Orthorhombic La2CoCuSi4 from first principles

This crystal was derived from La2NiCuSi4 (Amm2) by replacing Ni by Co.

Method
VASP relaxed the cell in r2SCAN, with PBE PAW potentials (Si, Co, Cu, La), a 500 eV cutoff, Gaussian smearing of 0.1 eV. A copy was also relaxed with PBEsol (VASP) and the machine-learned potential MACE-MPA-0.

Computing times, on virtual CPUs of a shared Intel Xeon server
Method | k-points | One run
r2SCAN (VASP) | 9×9×9 | 3 min on 16 CPUs
PBEsol (VASP) | 9×9×9 | 2.8 min on 4 CPUs
MS-B86bl (VASP) | 9×9×9 | 51 min on 4 CPUs
revTPSS (VASP) | 9×9×9 | 23 min on 4 CPUs
MACE-MPA-0 | n/a | under 1 s on 1 CPU
One run is the wall time to compute the 8-atom cell from scratch, at fixed geometry with those k-points, plus any analysis of its bands, orbitals and charges, which differs between methods.

The properties listed below are for a state with no moment on Co. The density of states is a broadened average over interpolated bands, and can be 20% or more from the value at the Fermi level itself.

Properties
Method | Formation energy (eV/atom) | Volume per atom (Å³) | Bulk modulus (GPa) | Density of states at E_F (states/eV per atom)
r2SCAN | −0.692 | 18.25 | n/a | 0.42
PBEsol | −0.757 | 17.76 | n/a | 0.44
MACE-MPA-0 | −0.697 | 18.35 | 91 | n/a

It has no band gap in r2SCAN.

Stability
At 0 K, MACE-MPA-0 finds no imaginary vibration in a supercell of 32 atoms.

Structure
The crystal is orthorhombic (Amm2). Its primitive cell in POSCAR format:
La2CoCuSi4
1.0
-4.0986 0 0
0 -4.2622 0
0 2.1311 8.3586
Si Co Cu La
4 1 1 2
Direct
0 0.3539 0.7078
0 0.6534 0.3068
0.5 0.5725 0.145
0.5 0.8541 0.7082
0 0.7916 0.5833
0.5 0.4311 0.8621
0 0.9979 0.9959
0.5 0.2137 0.4273